Relaxed structures: HfTiGe2O8

In HfTiGe2O8, every Ti atom was replaced by Si, Zr or Sn. Each began in the structure of HfTiGe2O8, and the atoms and the lattice relaxed within its symmetry.

HfTiGe2O8 (Cmmm), relaxed in r2SCAN:
{"group": "Cmmm", "cell": {"a": 6.435, "b": 6.541, "c": 5.939}, "sites": [["Ge", "4k", 0, 0, 0.2447], ["Hf", "2c", 0, 0.5, 0.5], ["O", "4i", 0, 0.1908, 0], ["O", "4j", 0, 0.1823, 0.5], ["O", "8o", 0.2053, 0.5, 0.2372], ["Ti", "2b", 0, 0.5, 0]]}

HfTiGe2O8 (Cmmm), relaxed in PBEsol:
{"group": "Cmmm", "cell": {"a": 6.453, "b": 6.547, "c": 5.934}, "sites": [["Ge", "4k", 0, 0, 0.2447], ["Hf", "2c", 0, 0.5, 0.5], ["O", "4i", 0, 0.1916, 0], ["O", "4j", 0, 0.183, 0.5], ["O", "8o", 0.2041, 0.5, 0.2369], ["Ti", "2b", 0, 0.5, 0]]}

HfSiGe2O8 (Cmmm), relaxed in r2SCAN:
{"group": "Cmmm", "cell": {"a": 6.208, "b": 6.395, "c": 5.87}, "sites": [["Ge", "4k", 0, 0, 0.2377], ["Hf", "2c", 0, 0.5, 0.5], ["O", "4i", 0, 0.203, 0], ["O", "4j", 0, 0.18, 0.5], ["O", "8o", 0.1951, 0.5, 0.22], ["Si", "2b", 0, 0.5, 0]]}

HfZrGe2O8 (Cmmm), relaxed in PBEsol:
{"group": "Cmmm", "cell": {"a": 6.527, "b": 6.66, "c": 6.103}, "sites": [["Ge", "4k", 0, 0, 0.2505], ["Hf", "2c", 0, 0.5, 0.5], ["O", "4i", 0, 0.1833, 0], ["O", "4j", 0, 0.1845, 0.5], ["O", "8o", 0.2101, 0.5, 0.2514], ["Zr", "2b", 0, 0.5, 0]]}

HfSnGe2O8 (Cmmm), relaxed in r2SCAN:
{"group": "Cmmm", "cell": {"a": 6.473, "b": 6.587, "c": 6.09}, "sites": [["Ge", "4k", 0, 0, 0.2493], ["Hf", "2c", 0, 0.5, 0.5], ["O", "4i", 0, 0.1847, 0], ["O", "4j", 0, 0.183, 0.5], ["O", "8o", 0.2108, 0.5, 0.2494], ["Sn", "2b", 0, 0.5, 0]]}

HfSiGe2O8 (Cmmm), held on the lattice of HfTiGe2O8, relaxed in r2SCAN:
{"group": "Cmmm", "cell": {"a": 6.435, "b": 6.541, "c": 5.939}, "sites": [["Ge", "4k", 0, 0, 0.2379], ["Hf", "2c", 0, 0.5, 0.5], ["O", "4i", 0, 0.1978, 0], ["O", "4j", 0, 0.1793, 0.5], ["O", "8o", 0.1913, 0.5, 0.2202], ["Si", "2b", 0, 0.5, 0]]}

HfSiGe2O8 (Cmmm), held on the lattice of HfTiGe2O8, relaxed in PBEsol:
{"group": "Cmmm", "cell": {"a": 6.453, "b": 6.547, "c": 5.934}, "sites": [["Ge", "4k", 0, 0, 0.2384], ["Hf", "2c", 0, 0.5, 0.5], ["O", "4i", 0, 0.1986, 0], ["O", "4j", 0, 0.18, 0.5], ["O", "8o", 0.1908, 0.5, 0.2209], ["Si", "2b", 0, 0.5, 0]]}
